Relaxed structures: RuAl2Co

Films of RuAl2Co with (110) faces were cut to different thicknesses. Each has the bulk's composition, and bare surfaces. The in-plane lattice was held at the bulk's, and all atoms relaxed.

The (110) surface of RuAl2Co (Fm-3m), 4.1 Å film, relaxed in PBEsol (VASP):
8
Lattice="4.1104 0 0 0 5.8129 0 0 0 15.0593" pbc="T T F"
Al 0 1.492 6.416
Al 0 4.321 6.416
Ru 2.055 0 6.548
Co 2.055 2.906 6.649
Co 0 0 8.41
Ru 0 2.906 8.512
Al 2.055 1.415 8.644
Al 2.055 4.398 8.644
